Relaxed structures: RbAgGeF6

A uniaxial stress strained RbAgGeF6 along [0001]. Positive strain is tensile. Indices refer to the conventional cell of the ordered crystal (P3m1). The atoms and the rest of the lattice relaxed, so that the only stress is the imposed one.

RbAgGeF6 (P3m1), -0.8% uniaxial strain along [0001], relaxed in PBE (GPAW):
{"group": "P3m1", "cell": {"a": 5.776, "c": 5.31}, "sites": [["Ag", "1a", 0, 0, 0.8512], ["F", "3d", 0.3659, 0.183, 0.1698], ["F", "3d", 0.5152, 0.0304, 0.7749], ["Ge", "1c", "2/3", "1/3", 0.9685], ["Rb", "1b", "1/3", "2/3", 0.3462]]}

RbAgGeF6 (P3m1), +0.8% uniaxial strain along [0001], relaxed in PBE (GPAW):
{"group": "P3m1", "cell": {"a": 5.763, "c": 5.396}, "sites": [["Ag", "1a", 0, 0, 0.8529], ["F", "3d", 0.3658, 0.1829, 0.1664], ["F", "3d", 0.5151, 0.0302, 0.7764], ["Ge", "1c", "2/3", "1/3", 0.9677], ["Rb", "1b", "1/3", "2/3", 0.351]]}

RbAgGeF6 (P3m1), +1.6% uniaxial strain along [0001], relaxed in PBE (GPAW):
{"group": "P3m1", "cell": {"a": 5.756, "c": 5.438}, "sites": [["Ag", "1a", 0, 0, 0.8534], ["F", "3d", 0.3656, 0.1828, 0.1648], ["F", "3d", 0.515, 0.03, 0.7773], ["Ge", "1c", "2/3", "1/3", 0.9673], ["Rb", "1b", "1/3", "2/3", 0.3531]]}

RbAgGeF6 (P3m1), +1.6% uniaxial strain along [0001], other dimensions held, relaxed in PBE (GPAW):
{"group": "P3m1", "cell": {"a": 5.77, "c": 5.438}, "sites": [["Ag", "1a", 0, 0, 0.8554], ["F", "3d", 0.3663, 0.1831, 0.1644], ["F", "3d", 0.5153, 0.0306, 0.777], ["Ge", "1c", "2/3", "1/3", 0.9669], ["Rb", "1b", "1/3", "2/3", 0.3534]]}
